Relaxed structures: SrLaAgS2Te

One point defect at a time was put into SrLaAgS2Te: S-on-Ag antisite; Te vacancy; Te interstitial. The perfect cell has 36 atoms. Its lattice was held, and the atoms relaxed.

SrLaAgS2Te (Cmcm), relaxed in r2SCAN+rVV10:
{"group": "Cmcm", "cell": {"a": 4.199, "b": 14.276, "c": 11.503}, "sites": [["Ag", "4c", 0, 0.4871, 0.25], ["La", "4a", 0, 0, 0], ["S", "8f", 0, 0.3747, 0.0802], ["Sr", "4c", 0, 0.2102, 0.75], ["Te", "4c", 0, 0.1123, 0.25]]}

A neutral S-on-Ag antisite in SrLaAgS2Te (Cmcm), 36-atom cell, spin-polarized, relaxed in r2SCAN:
36
Lattice="6.3255 7.2124 0 -6.3255 7.2124 0 0 0 11.6161" pbc="T T T"
La -6.208 7.283 0.158
S -4.198 5.401 0.848
S 4.275 5.34 0.908
S 0.07 5.377 0.925
Te -0.9 1.815 2.896
Sr 2.079 3.995 2.896
Sr -2.271 4.683 2.896
Ag 3.908 6.764 2.896
Ag 0.246 6.936 2.896
S -4.854 8.297 2.896
Te -1.959 8.623 2.896
Te 2.125 8.883 2.896
Sr 0.048 11.466 2.896
S 4.275 5.34 4.885
S -4.198 5.401 4.944
S 0.07 5.377 4.867
La -6.208 7.283 5.635
La -2.071 7.127 5.886
La 2.178 7.139 5.87
S 0.053 8.922 6.755
S 4.259 8.924 6.761
S -4.134 8.973 6.752
Sr 0.037 2.902 8.704
Te -2.038 5.515 8.704
Te 2.137 5.501 8.704
Ag -4.136 7.343 8.704
Ag 0.057 7.324 8.704
Ag 4.236 7.304 8.704
Sr -2.011 10.236 8.704
Sr 2.146 10.226 8.704
Te 0.068 12.823 8.704
S 4.259 8.924 10.647
S 0.053 8.922 10.653
S -4.134 8.973 10.656
La -2.071 7.127 11.523
La 2.178 7.139 11.539

A neutral S-on-Ag antisite in SrLaAgS2Te (Cmcm), 36-atom cell, spin-polarized, relaxed in PBEsol:
36
Lattice="6.2416 7.1139 0 -6.2416 7.1139 0 0 0 11.4003" pbc="T T T"
La -6.132 7.184 0.153
S -4.145 5.308 0.814
S 4.215 5.248 0.873
S 0.066 5.284 0.897
Te -0.887 1.787 2.842
Sr 2.044 3.931 2.842
Sr -2.242 4.618 2.842
Ag 3.863 6.651 2.842
Ag 0.25 6.818 2.842
S -4.754 8.146 2.842
Te -1.934 8.501 2.842
Te 2.104 8.764 2.842
Sr 0.046 11.313 2.842
S 4.215 5.248 4.812
S 0.066 5.284 4.788
S -4.145 5.308 4.871
La -6.132 7.184 5.531
La -2.042 7.029 5.779
La 2.146 7.046 5.754
S 0.049 8.819 6.62
S 4.201 8.823 6.623
S -4.076 8.868 6.62
Sr 0.039 2.859 8.543
Te -2.01 5.438 8.543
Te 2.106 5.432 8.543
Ag 0.052 7.245 8.543
Ag 4.171 7.23 8.543
Ag -4.072 7.261 8.543
Sr -1.986 10.098 8.543
Sr 2.115 10.087 8.543
Te 0.065 12.664 8.543
S 0.049 8.819 10.465
S 4.201 8.823 10.462
S -4.076 8.868 10.465
La -2.042 7.029 11.306
La 2.146 7.046 11.331

A neutral S-on-Ag antisite in SrLaAgS2Te (Cmcm), 36-atom cell, spin-polarized, relaxed in r2SCAN+rVV10:
36
Lattice="6.2992 7.1379 0 -6.2992 7.1379 0 0 0 11.5031" pbc="T T T"
La -6.186 7.196 0.147
S -4.179 5.296 0.803
S 4.254 5.244 0.874
S 0.07 5.285 0.897
Te -0.889 1.777 2.868
Sr 2.066 3.913 2.868
Sr -2.266 4.621 2.868
Ag 3.896 6.655 2.868
Ag 0.258 6.835 2.868
S -4.837 8.143 2.868
Te -1.942 8.518 2.868
Te 2.13 8.784 2.868
Sr 0.05 11.326 2.868
S 0.07 5.285 4.839
S 4.254 5.244 4.862
S -4.179 5.296 4.933
La -6.186 7.196 5.589
La -2.062 7.058 5.825
La 2.167 7.073 5.807
S -4.118 8.92 6.662
S 0.05 8.873 6.665
S 4.24 8.871 6.674
Sr 0.036 2.894 8.62
Te -2.025 5.474 8.62
Te 2.122 5.461 8.62
Ag -4.11 7.306 8.62
Ag 0.056 7.291 8.62
Ag 4.206 7.266 8.62
Sr -2.004 10.16 8.62
Sr 2.135 10.151 8.62
Te 0.066 12.722 8.62
S -4.118 8.92 10.577
S 0.05 8.873 10.574
S 4.24 8.871 10.565
La -2.062 7.058 11.414
La 2.167 7.073 11.433

A neutral Te vacancy in SrLaAgS2Te (Cmcm), 36-atom cell, relaxed in r2SCAN:
{"group": "Amm2", "cell": {"a": 11.616, "b": 12.651, "c": 14.425}, "sites": [["Ag", "2a", 0, 0, 0.8298], ["Ag", "2b", 0.5, 0, 0.8411], ["Ag", "4d", 0, 0.1091, 0.3519], ["Ag", "4e", 0.5, 0.1659, 0.3404], ["La", "4c", 0.254, 0, 0.3263], ["La", "8f", 0.2497, 0.1684, 0.8306], ["S", "4c", 0.1632, 0, 0.709], ["S", "4c", 0.3315, 0, 0.9529], ["S", "8f", 0.1613, 0.1676, 0.2145], ["S", "8f", 0.3324, 0.165, 0.453], ["Sr", "2a", 0, 0, 0.1254], ["Sr", "2b", 0.5, 0, 0.5394], ["Sr", "4d", 0, 0.1705, 0.6286], ["Sr", "4e", 0.5, 0.1674, 0.0379], ["Te", "2b", 0.5, 0, 0.2144], ["Te", "4d", 0, 0.1815, 0.9413], ["Te", "4e", 0.5, 0.1669, 0.7172]]}

A neutral Te vacancy in SrLaAgS2Te (Cmcm), 36-atom cell, relaxed in PBEsol:
{"group": "Amm2", "cell": {"a": 11.4, "b": 12.483, "c": 14.228}, "sites": [["Ag", "2a", 0, 0, 0.8292], ["Ag", "2b", 0.5, 0, 0.8427], ["Ag", "4d", 0, 0.1118, 0.3448], ["Ag", "4e", 0.5, 0.1659, 0.342], ["La", "4c", 0.2536, 0, 0.3277], ["La", "8f", 0.25, 0.1683, 0.8309], ["S", "4c", 0.1639, 0, 0.7087], ["S", "4c", 0.3309, 0, 0.9545], ["S", "8f", 0.1619, 0.1677, 0.2135], ["S", "8f", 0.3318, 0.1652, 0.4546], ["Sr", "2a", 0, 0, 0.124], ["Sr", "2b", 0.5, 0, 0.5397], ["Sr", "4d", 0, 0.17, 0.6284], ["Sr", "4e", 0.5, 0.1673, 0.0384], ["Te", "2b", 0.5, 0, 0.2153], ["Te", "4d", 0, 0.1825, 0.9407], ["Te", "4e", 0.5, 0.1668, 0.7178]]}

A neutral Te vacancy in SrLaAgS2Te (Cmcm), 36-atom cell, relaxed in r2SCAN+rVV10:
{"group": "Amm2", "cell": {"a": 11.503, "b": 12.598, "c": 14.276}, "sites": [["Ag", "2a", 0, 0, 0.8259], ["Ag", "2b", 0.5, 0, 0.8434], ["Ag", "4d", 0, 0.11, 0.3505], ["Ag", "4e", 0.5, 0.1658, 0.3433], ["La", "4c", 0.2533, 0, 0.3275], ["La", "8f", 0.2497, 0.1684, 0.8302], ["S", "4c", 0.1656, 0, 0.7055], ["S", "4c", 0.3294, 0, 0.9553], ["S", "8f", 0.1622, 0.1674, 0.2124], ["S", "8f", 0.3303, 0.1653, 0.456], ["Sr", "2a", 0, 0, 0.1228], ["Sr", "2b", 0.5, 0, 0.5414], ["Sr", "4d", 0, 0.1692, 0.6249], ["Sr", "4e", 0.5, 0.1671, 0.0397], ["Te", "2b", 0.5, 0, 0.2161], ["Te", "4d", 0, 0.1803, 0.9398], ["Te", "4e", 0.5, 0.1672, 0.7184]]}

A neutral Te interstitial in SrLaAgS2Te (Cmcm), 36-atom cell, relaxed in r2SCAN:
37
Lattice="6.3255 7.2124 0 -6.3255 7.2124 0 0 0 11.6161" pbc="T T T"
La -6.312 7.2 0.019
La -2.117 7.498 0.046
La 2.144 7.498 0.046
S 0.013 5.707 0.799
S -4.201 5.527 0.875
S 4.227 5.527 0.875
Sr -2.065 3.707 1.554
Sr 2.091 3.707 1.554
Ag 0.013 7.562 2.697
Te 0.013 1.468 2.879
Ag -4.136 6.894 2.977
Ag 4.162 6.894 2.977
Te -2.248 8.949 3.101
Te 2.274 8.949 3.101
Sr 0.013 11.411 3.108
Te 0.013 5.111 3.921
S -4.316 5.446 5.029
S 4.342 5.446 5.029
La 0.013 0.081 5.845
La -2.103 7.02 5.859
La 2.129 7.02 5.859
S 0.013 5.095 6.331
S 0.013 8.912 6.709
S -4.128 8.994 6.785
S 4.155 8.994 6.785
Sr -2.05 10.325 8.471
Sr 2.076 10.325 8.471
Sr 0.013 3.122 8.585
Ag 0.013 7.417 8.774
Ag -4.212 7.483 8.768
Ag 4.239 7.483 8.768
Te 0.013 12.898 8.755
Te -2.154 5.675 9.016
Te 2.18 5.675 9.016
S 0.013 9.175 10.622
S -4.263 9.184 10.727
S 4.29 9.184 10.727

A neutral Te interstitial in SrLaAgS2Te (Cmcm), 36-atom cell, relaxed in PBEsol:
37
Lattice="6.2416 7.1139 0 -6.2416 7.1139 0 0 0 11.4003" pbc="T T T"
La 0.013 0.051 0.039
La -2.093 7.429 0.062
La 2.119 7.429 0.062
S -4.161 5.464 0.834
S 4.187 5.464 0.834
S 0.013 5.671 0.812
Sr -2.045 3.686 1.516
Sr 2.071 3.686 1.516
Ag 0.013 7.515 2.665
Te 0.013 1.494 2.886
Ag -4.11 6.8 2.91
Ag 4.136 6.8 2.91
Sr 0.013 11.248 2.969
Te -2.253 8.835 3.095
Te 2.279 8.835 3.095
Te 0.013 5.052 3.824
S -4.25 5.318 4.904
S 4.276 5.318 4.904
La 0.013 0.015 5.747
La -2.072 6.889 5.753
La 2.098 6.889 5.753
S 0.013 4.999 6.243
S -4.075 8.843 6.633
S 0.013 8.774 6.569
S 4.101 8.843 6.633
Sr -2.026 10.171 8.289
Sr 2.052 10.171 8.289
Sr 0.013 3.03 8.406
Ag 0.013 7.337 8.621
Ag -4.142 7.369 8.608
Ag 4.168 7.369 8.608
Te 0.013 12.711 8.637
Te -2.105 5.581 8.883
Te 2.131 5.581 8.883
S 0.013 9.083 10.427
S -4.202 9.083 10.503
S 4.228 9.083 10.503

A neutral Te interstitial in SrLaAgS2Te (Cmcm), 36-atom cell, relaxed in r2SCAN+rVV10:
37
Lattice="6.2992 7.1379 0 -6.2992 7.1379 0 0 0 11.5031" pbc="T T T"
La -6.286 7.147 0.028
La -2.109 7.452 0.052
La 2.136 7.452 0.052
S -4.193 5.449 0.843
S 4.219 5.449 0.843
S 0.013 5.661 0.782
Sr -2.051 3.686 1.559
Sr 2.077 3.686 1.559
Ag 0.013 7.514 2.682
Te 0.013 1.443 2.885
Ag -4.12 6.782 2.956
Ag 4.146 6.782 2.956
Sr 0.013 11.265 3.037
Te -2.263 8.852 3.099
Te 2.289 8.852 3.099
Te 0.013 5.051 3.875
S -4.288 5.317 4.998
S 4.315 5.317 4.998
La 0.013 0.039 5.798
La -2.095 6.927 5.806
La 2.121 6.927 5.806
S 0.013 5.011 6.279
S 0.013 8.837 6.607
S -4.12 8.909 6.687
S 4.146 8.909 6.687
Sr -2.047 10.246 8.341
Sr 2.073 10.246 8.341
Sr 0.013 3.078 8.512
Ag -4.188 7.418 8.679
Ag 0.013 7.38 8.688
Ag 4.215 7.418 8.679
Te 0.013 12.766 8.693
Te -2.133 5.623 8.94
Te 2.16 5.623 8.94
S 0.013 9.133 10.531
S -4.25 9.121 10.62
S 4.276 9.121 10.62
